Monoclinic La5Ga4 from first principles

La5Ga4 was built from La5Si4 (C2/m) by replacing Si by Ga.

How was it computed?
The geometry is from r2SCAN (500 eV cutoff) under symmetry constraints. Single-point runs followed with the hybrid HSE06 and the hybrid HISS. Values from PBEsol follow a separate relaxation.

Computing times, on virtual CPUs of a shared AMD EPYC server
Method | k-points | One run
r2SCAN | 8×8×4 | 2.6 min on 1 CPU
PBEsol | 8×8×4 | 1.8 min on 1 CPU
HSE06 | 8×8×4 | 56 s on 12 CPUs
HISS | 8×8×4 | 71 s on 12 CPUs
One run is the wall time to compute the 9-atom cell from scratch, at fixed geometry with those k-points, plus any analysis of its bands, orbitals and charges, which differs between methods.

HSE06 tends to make a metal's bands too wide and its moments too large, so a GGA is often nearer to measurement. HISS tends to make a metal's bands too wide and its moments too large, so a GGA is often nearer to measurement. HISS is a doubly range-separated hybrid on PBE, with exact exchange only at middle range. The density of states is a broadened average over interpolated bands, and can be 20% or more from the value at the Fermi level itself.

Where are the atoms?
data_La5Ga4
_symmetry_space_group_name_H-M 'C2/m'
_symmetry_Int_Tables_number 12
_cell_length_a 11.287
_cell_length_b 4.745
_cell_length_c 10.735
_cell_angle_alpha 90
_cell_angle_beta 116.41
_cell_angle_gamma 90
loop_
_atom_site_label
_atom_site_fract_x
_atom_site_fract_y
_atom_site_fract_z
Ga1 0.3921 0 0.3803
Ga2 0.4586 0 0.1761
La1 0 0 0
La2 0.1112 0 0.4089
La3 0.7579 0 0.1696

What does the calculation predict?
Property | Method and value
Formation energy (eV/atom) | r2SCAN gives −0.608, PBEsol gives −0.523
Volume per atom (Å³) | r2SCAN gives 28.61, PBEsol gives 26.73
Density of states at E_F (states/eV per atom) | r2SCAN gives 0.77, HSE06 gives 0.59, PBEsol gives 0.87, HISS gives 0.56
Highest phonon at Γ (cm⁻¹) | PBEsol gives 191

It has no band gap in r2SCAN, and the states at the Fermi level are mainly La d and Ga p. It has none in HSE06 or HISS either. The machine-learned potential PET-OMAD-S has no result, as it relaxes the crystal to another structure.

What is known of its stability?
At 0 K, PBEsol finds it unstable, with imaginary vibration at the zone centre (down to 36i cm⁻¹).